Relaxed structures: SiO2

Shear strain was applied to SiO2 between [001] and [100]. The strain is the decrease of the right angle between them, in hundredths of a radian. Only the atoms relaxed in the strained cells.

SiO2 (P43212), relaxed in LDA (VASP):
{"group": "P4_32_12", "cell": {"a": 4.957, "c": 6.885}, "sites": [["O", "8b", 0.1142, 0.7629, 0.5664], ["Si", "4a", 0.195, 0.195, 0]]}

SiO2 (P43212), +2.25% shear strain between [001] and [100], relaxed in LDA (VASP):
{"group": "P2_1", "cell": {"a": 4.957, "b": 4.957, "c": 6.886, "beta": 91.29}, "sites": [["O", "2a", 0.0159, 0.6157, 0.0601], ["O", "2a", 0.1354, 0.7369, 0.692], ["O", "2a", 0.3635, 0.2605, 0.1904], ["O", "2a", 0.4879, 0.387, 0.5569], ["Si", "2a", 0.0527, 0.3051, 0.1253], ["Si", "2a", 0.4428, 0.6949, 0.6247]]}

SiO2 (P43212), +4.5% shear strain between [001] and [100], relaxed in LDA (VASP):
{"group": "P2_1", "cell": {"a": 4.958, "b": 4.957, "c": 6.887, "beta": 92.58}, "sites": [["O", "2a", 0.0242, 0.6184, 0.0616], ["O", "2a", 0.1363, 0.7413, 0.6925], ["O", "2a", 0.3612, 0.2517, 0.1883], ["O", "2a", 0.4834, 0.3882, 0.5536], ["Si", "2a", 0.0497, 0.3057, 0.1252], ["Si", "2a", 0.4413, 0.6948, 0.6247]]}

SiO2 (P43212), +6.75% shear strain between [001] and [100], relaxed in LDA (VASP):
{"group": "P2_1", "cell": {"a": 4.96, "b": 4.957, "c": 6.889, "beta": 93.87}, "sites": [["O", "2a", 0.0433, 0.6213, 0.0625], ["O", "2a", 0.1416, 0.7559, 0.694], ["O", "2a", 0.3539, 0.2286, 0.1849], ["O", "2a", 0.4672, 0.3921, 0.5451], ["Si", "2a", 0.0451, 0.3065, 0.1244], ["Si", "2a", 0.4421, 0.6957, 0.6255]]}
